Relaxed structures: Hf4ZrC4N

One point defect at a time was put into Hf4ZrC4N: Hf-on-Zr antisite; N interstitial. The perfect cell has 40 atoms. Its lattice was held, and the atoms relaxed.

A neutral Hf-on-Zr antisite in Hf4ZrC4N (R3m), 40-atom cell, relaxed in r2SCAN:
{"group": "R3m", "cell": {"a": 6.558, "c": 40.077}, "sites": [["C", "3a", 0, 0, 0.3005], ["C", "3a", 0, 0, 0.4992], ["C", "3a", 0, 0, 0.7013], ["C", "3a", 0, 0, 0.8999], ["C", "9b", 0.0002, 0.5001, 0.8998], ["C", "9b", 0.0018, 0.5009, 0.499], ["C", "9b", 0.1667, 0.3333, 0.6338], ["C", "9b", 0.1669, 0.3338, 0.0347], ["Hf", "3a", 0, 0, 0.2007], ["Hf", "3a", 0, 0, 0.3989], ["Hf", "3a", 0, 0, 0.6], ["Hf", "3a", 0, 0, 0.8009], ["Hf", "3a", 0, 0, 0.9994], ["Hf", "9b", 0, 0.5, 0.6], ["Hf", "9b", 0.0002, 0.5001, 0.3989], ["Hf", "9b", 0.1667, 0.3334, 0.3327], ["Hf", "9b", 0.1667, 0.3334, 0.534], ["N", "3a", 0, 0, 0.0992], ["N", "9b", 0.1682, 0.3365, 0.4328], ["Zr", "9b", 0.0002, 0.5001, 0.8009]]}

A neutral Hf-on-Zr antisite in Hf4ZrC4N (R3m), 40-atom cell, relaxed in PBEsol:
{"group": "R3m", "cell": {"a": 6.512, "c": 39.781}, "sites": [["C", "3a", 0, 0, 0.0006], ["C", "3a", 0, 0, 0.1996], ["C", "3a", 0, 0, 0.6001], ["C", "3a", 0, 0, 0.7989], ["C", "9b", 0, 0.5, 0.1996], ["C", "9b", 0.0004, 0.5002, 0.7989], ["C", "9b", 0.1668, 0.3335, 0.9335], ["C", "9b", 0.1674, 0.3349, 0.3342], ["Hf", "3a", 0, 0, 0.1008], ["Hf", "3a", 0, 0, 0.2995], ["Hf", "3a", 0, 0, 0.5004], ["Hf", "3a", 0, 0, 0.6993], ["Hf", "3a", 0, 0, 0.8999], ["Hf", "9b", 0, 0.5, 0.2995], ["Hf", "9b", 0.1667, 0.3333, 0.2333], ["Hf", "9b", 0.1667, 0.3333, 0.8337], ["Hf", "9b", 0.1667, 0.3335, 0.4342], ["N", "3a", 0, 0, 0.4007], ["N", "9b", 0.0028, 0.5014, 0.4005], ["Zr", "9b", 0.1668, 0.3335, 0.0327]]}

A neutral N interstitial in Hf4ZrC4N (R3m), 40-atom cell, relaxed in r2SCAN:
{"group": "R3m", "cell": {"a": 6.558, "c": 40.077}, "sites": [["C", "3a", 0, 0, 0.0022], ["C", "3a", 0, 0, 0.1994], ["C", "3a", 0, 0, 0.3998], ["C", "3a", 0, 0, 0.7999], ["C", "9b", 0.0002, 0.5001, 0.3999], ["C", "9b", 0.0005, 0.5003, 0.9994], ["C", "9b", 0.1669, 0.3338, 0.1333], ["C", "9b", 0.168, 0.336, 0.5339], ["Hf", "3a", 0, 0, 0.0998], ["Hf", "3a", 0, 0, 0.499], ["Hf", "3a", 0, 0, 0.7015], ["Hf", "3a", 0, 0, 0.8995], ["Hf", "9b", 0.0005, 0.5003, 0.499], ["Hf", "9b", 0.0048, 0.5024, 0.8979], ["Hf", "9b", 0.1668, 0.3336, 0.4335], ["Hf", "9b", 0.1684, 0.3368, 0.0343], ["N", "3a", 0, 0, 0.5989], ["N", "3a", 0, 0, 0.967], ["N", "9b", 0.1784, 0.3568, 0.9297], ["Zr", "3a", 0, 0, 0.2987], ["Zr", "9b", 0.018, 0.509, 0.3005]]}

A neutral N interstitial in Hf4ZrC4N (R3m), 40-atom cell, relaxed in PBEsol:
{"group": "R3m", "cell": {"a": 6.512, "c": 39.781}, "sites": [["C", "3a", 0, 0, 0.1002], ["C", "3a", 0, 0, 0.3007], ["C", "3a", 0, 0, 0.4984], ["C", "3a", 0, 0, 0.7002], ["C", "9b", 0.0002, 0.5001, 0.1001], ["C", "9b", 0.0005, 0.5002, 0.7001], ["C", "9b", 0.0028, 0.5014, 0.2996], ["C", "9b", 0.1668, 0.3336, 0.8337], ["Hf", "3a", 0, 0, 0.0009], ["Hf", "3a", 0, 0, 0.4002], ["Hf", "3a", 0, 0, 0.5999], ["Hf", "3a", 0, 0, 0.7987], ["Hf", "9b", 0.0003, 0.5002, 0.3999], ["Hf", "9b", 0.0037, 0.5018, 0.7992], ["Hf", "9b", 0.167, 0.3339, 0.3342], ["Hf", "9b", 0.1687, 0.3375, 0.9353], ["N", "3a", 0, 0, 0.5335], ["N", "3a", 0, 0, 0.9014], ["N", "9b", 0.023, 0.5115, 0.9034], ["Zr", "3a", 0, 0, 0.2013], ["Zr", "9b", 0.1765, 0.353, 0.5331]]}
